Relaxed structures: MgGeP2

In MgGeP2, a fraction x of the Mg atoms was replaced by Cd. Every composition used one cell of 8 atoms with 2 of these sites, and the atoms and the lattice relaxed.

MgCdGe2P4 (I-4), relaxed in LDA (ABINIT):
{"group": "I-4", "cell": {"a": 5.675, "c": 10.644}, "sites": [["Cd", "2c", 0, 0.5, 0.25], ["Ge", "2b", 0, 0, 0.5], ["Ge", "2d", 0, 0.5, 0.75], ["Mg", "2a", 0, 0, 0], ["P", "8g", 0.2212, 0.7485, 0.624]]}

MgCdGe2P4 (I-4), relaxed in MS0 (VASP):
{"group": "I-4", "cell": {"a": 5.742, "c": 10.767}, "sites": [["Cd", "2c", 0, 0.5, 0.25], ["Ge", "2b", 0, 0, 0.5], ["Ge", "2d", 0, 0.5, 0.75], ["Mg", "2a", 0, 0, 0], ["P", "8g", 0.2173, 0.7467, 0.6232]]}
